Relaxed structures: TaPbSe2

Films of TaPbSe2 with (11-20) faces were cut to different thicknesses. Each has the bulk's composition, and bare surfaces. The in-plane lattice was held at the bulk's, and all atoms relaxed.

The (11-20) surface of TaPbSe2 (P-6m2), 3.4 Å film, relaxed in PBEsol:
8
Lattice="9.3452 0 0 0 5.9231 0 0 0 14.7099" pbc="T T F"
Se 2.931 4.812 6.263
Se 6.414 4.812 6.263
Pb 0 4.814 6.723
Ta 4.673 0.369 7.355
Ta 4.673 3.331 7.355
Pb 0 1.853 7.987
Se 2.931 1.85 8.447
Se 6.414 1.85 8.447

The (11-20) surface of TaPbSe2 (P-6m2), 5.1 Å film, relaxed in PBEsol:
12
Lattice="9.3452 0 0 0 5.9231 0 0 0 16.4197" pbc="T T F"
Se 2.995 4.974 6.298
Se 6.351 4.974 6.298
Pb 0 4.833 6.61
Ta 4.673 3.234 6.896
Se 2.933 1.846 8.21
Se 6.412 1.846 8.21
Pb 0 1.89 8.21
Ta 4.673 5.774 8.21
Ta 4.673 3.234 9.524
Pb 0 4.833 9.81
Se 2.995 4.974 10.121
Se 6.351 4.974 10.121

The (11-20) surface of TaPbSe2 (P-6m2), 6.8 Å film, relaxed in PBEsol:
16
Lattice="9.3452 0 0 0 5.9231 0 0 0 18.1296" pbc="T T F"
Se 2.929 5.059 6.39
Se 6.416 5.059 6.39
Pb 0 4.589 6.762
Ta 4.673 3.415 6.929
Se 2.972 1.971 8.135
Se 6.373 1.971 8.135
Pb 0 1.632 8.165
Ta 4.673 5.921 8.256
Ta 4.673 2.96 9.874
Pb 0 4.594 9.964
Se 2.972 4.932 9.995
Se 6.373 4.932 9.995
Ta 4.673 0.453 11.2
Pb 0 1.627 11.368
Se 2.929 2.097 11.739
Se 6.416 2.097 11.739

The (11-20) surface of TaPbSe2 (P-6m2), 8.5 Å film, relaxed in PBEsol:
20
Lattice="9.3452 0 0 0 5.9231 0 0 0 19.8394" pbc="T T F"
Se 2.931 5.046 6.316
Se 6.414 5.046 6.316
Pb 0 4.623 6.85
Ta 4.673 3.434 6.937
Se 2.997 1.963 8.194
Se 6.348 1.963 8.194
Pb 0 1.676 8.257
Ta 4.673 5.883 8.251
Ta 4.673 3.079 9.92
Pb 0 4.641 9.92
Se 2.955 5.006 9.92
Se 6.39 5.006 9.92
Pb 0 1.676 11.582
Se 2.997 1.963 11.645
Se 6.348 1.963 11.645
Ta 4.673 5.883 11.588
Ta 4.673 3.434 12.903
Pb 0 4.623 12.99
Se 2.931 5.046 13.523
Se 6.414 5.046 13.523
